Relaxed structures: NpPt

Biaxial strain was applied to NpPt in the (001) plane. Positive strain is tensile. The atoms and the rest of the lattice relaxed, so that the only stress is the imposed one.

NpPt (Cmcm), spin-polarized, relaxed in PBEsol:
{"group": "Cmcm", "cell": {"a": 3.911, "b": 10.291, "c": 4.233}, "sites": [["Np", "4c", 0, 0.1353, 0.75], ["Pt", "4c", 0, 0.4058, 0.75]]}

NpPt (Cmcm), spin-polarized, relaxed in r2SCAN:
{"group": "Cmcm", "cell": {"a": 3.862, "b": 10.889, "c": 4.424}, "sites": [["Np", "4c", 0, 0.1341, 0.75], ["Pt", "4c", 0, 0.4054, 0.75]]}

NpPt (Cmcm), spin-polarized, relaxed in HSE06:
{"group": "Cmcm", "cell": {"a": 3.867, "b": 10.874, "c": 4.496}, "sites": [["Np", "4c", 0, 0.1349, 0.75], ["Pt", "4c", 0, 0.4093, 0.75]]}

NpPt (Cmcm), +1% biaxial strain in the (001) plane, spin-polarized, relaxed in PBEsol:
{"group": "Cmcm", "cell": {"a": 3.95, "b": 10.394, "c": 4.171}, "sites": [["Np", "4c", 0, 0.1352, 0.75], ["Pt", "4c", 0, 0.4051, 0.75]]}

NpPt (Cmcm), +1% biaxial strain in the (001) plane, spin-polarized, relaxed in r2SCAN:
{"group": "Cmcm", "cell": {"a": 3.9, "b": 10.998, "c": 4.367}, "sites": [["Np", "4c", 0, 0.1343, 0.25], ["Pt", "4c", 0, 0.4051, 0.25]]}

NpPt (Cmcm), +1% biaxial strain in the (001) plane, spin-polarized, relaxed in HSE06:
{"group": "Cmcm", "cell": {"a": 3.917, "b": 10.885, "c": 4.456}, "sites": [["Np", "4c", 0, 0.1351, 0.25], ["Pt", "4c", 0, 0.4093, 0.25]]}

NpPt (Cmcm), +2% biaxial strain in the (001) plane, spin-polarized, relaxed in PBEsol:
{"group": "Cmcm", "cell": {"a": 3.989, "b": 10.497, "c": 4.107}, "sites": [["Np", "4c", 0, 0.1354, 0.25], ["Pt", "4c", 0, 0.4046, 0.25]]}

NpPt (Cmcm), +2% biaxial strain in the (001) plane, spin-polarized, relaxed in r2SCAN:
{"group": "Cmcm", "cell": {"a": 3.939, "b": 11.107, "c": 4.309}, "sites": [["Np", "4c", 0, 0.1345, 0.75], ["Pt", "4c", 0, 0.4049, 0.75]]}

NpPt (Cmcm), +2% biaxial strain in the (001) plane, spin-polarized, relaxed in HSE06:
{"group": "Cmcm", "cell": {"a": 3.955, "b": 10.993, "c": 4.397}, "sites": [["Np", "4c", 0, 0.1354, 0.75], ["Pt", "4c", 0, 0.409, 0.75]]}

NpPt (Cmcm), +3% biaxial strain in the (001) plane, spin-polarized, relaxed in PBEsol:
{"group": "Cmcm", "cell": {"a": 4.028, "b": 10.6, "c": 4.047}, "sites": [["Np", "4c", 0, 0.1359, 0.25], ["Pt", "4c", 0, 0.4044, 0.25]]}

NpPt (Cmcm), +3% biaxial strain in the (001) plane, spin-polarized, relaxed in r2SCAN:
{"group": "Cmcm", "cell": {"a": 3.977, "b": 11.216, "c": 4.256}, "sites": [["Np", "4c", 0, 0.1348, 0.75], ["Pt", "4c", 0, 0.4048, 0.75]]}

NpPt (Cmcm), +3% biaxial strain in the (001) plane, other dimensions held, spin-polarized, relaxed in PBEsol:
{"group": "Cmcm", "cell": {"a": 4.028, "b": 10.6, "c": 4.234}, "sites": [["Np", "4c", 0, 0.1353, 0.25], ["Pt", "4c", 0, 0.4057, 0.25]]}

NpPt (Cmcm), +3% biaxial strain in the (001) plane, other dimensions held, spin-polarized, relaxed in r2SCAN:
{"group": "Cmcm", "cell": {"a": 3.977, "b": 11.216, "c": 4.424}, "sites": [["Np", "4c", 0, 0.134, 0.75], ["Pt", "4c", 0, 0.4053, 0.75]]}
